Crystal record: Er2VC2 (Pnma)

The starting structure is that of Dy2ReC2 (Pnma), with Dy replaced by Er, and Re replaced by V.

Method
VASP relaxed the atoms and the lattice in PBE, with PBE PAW potentials (C, V_pv, Er_3), a 520 eV cutoff, Gaussian smearing of 0.1 eV and 4×5×3 k-points along the computed cell's own vectors. The spins are collinear and spin–orbit coupling is left out, so no moment has an orbital part. An atom's moment is the part within a sphere round it, so the atoms' moments needn't add up to the cell's. In a test, a search of spin orders like the one below ended with antiparallel spins for three in four known antiferromagnets, and with parallel ones for seven in eight ferromagnets.

Computing times, on virtual CPUs of a shared Intel Xeon server
Method | k-points | Work | Runs | Total CPU time
PBE (VASP) | 4×5×3 | 1 cell of 20 atoms, relaxed | 5 | 3.6 h
A total includes any relaxation, mostly from another method's geometry, and further runs for band edges, spin states, other properties or references, whose cells and meshes can differ.

The 4f electrons of Er are frozen in the core, as in Er³⁺, so no computed moment includes theirs. By Hund's rules the free ion has 9 μB, from spin and orbit together, and a crystal's field can lower that. The PBE formation energy is against the pure elements, each relaxed by the same method, and has no fitted corrections. In a test on known compounds, such values lay typically 0.05 eV per atom from measured enthalpies, and over 0.18 in one case of ten. It doesn't show whether the crystal is stable against other compounds.

Structure
The crystal is orthorhombic, Pnma (No. 62), with a = 6.508 Å, b = 5.031 Å, c = 9.845 Å. These and the sites are of the conventional cell, and the computed one has 20 atoms.

Element | Site | Position | Spin moment in PBE, without the 4f electrons of Er (μB)
C | 4c | 0.0578, 1/4, 0.2590 | 0.00
C | 4c | 0.1830, 1/4, 0.9526 | 0.00
V | 4c | 0.2861, 1/4, 0.1322 | 0.00
Er | 4c | 0.3244, 1/4, 0.4401 | 0.00
Er | 4c | 0.0461, 3/4, 0.2778 | 0.00

Results
Net spin moment of the 20-atom cell, without the 4f electrons of Er: PBE gives 0.00 μB
Formation energy: PBE gives −0.344 eV/atom
Volume: PBE gives 16.12 Å³ per atom

In PBE the state given has no atom with a moment of 0.1 μB or more, and no gap or one of under 0.1 eV. Its spins started with sizes of 2.5 μB on V. The crystal was first relaxed from a start with parallel spins, and two other patterns of signs were then tried at that geometry. The first state is the one given. The nearest other had antiparallel spins that cancel, and lay within 1 meV per atom of V of it, above or below. So small a difference leaves the true order open. The relaxation kept the symmetry of the atoms and their starting spins. Any distortions of under 0.02 Å were then averaged out.